Relaxed structures: ZrTaSi2

In ZrTaSi2, every Si atom was replaced by C, Al or Ge. Each began in the structure of ZrTaSi2, and the atoms and the lattice relaxed within its symmetry.

ZrTaAl2 (Pmm2), held on the lattice of ZrTaSi2, relaxed in PBE (VASP):
{"group": "Pmm2", "cell": {"a": 3.735, "b": 3.812, "c": 4.767}, "sites": [["Al", "1b", 0, 0.5, 0.5514], ["Al", "1d", 0.5, 0.5, 0.0504], ["Ta", "1a", 0, 0, 0.0506], ["Zr", "1c", 0.5, 0, 0.5505]]}
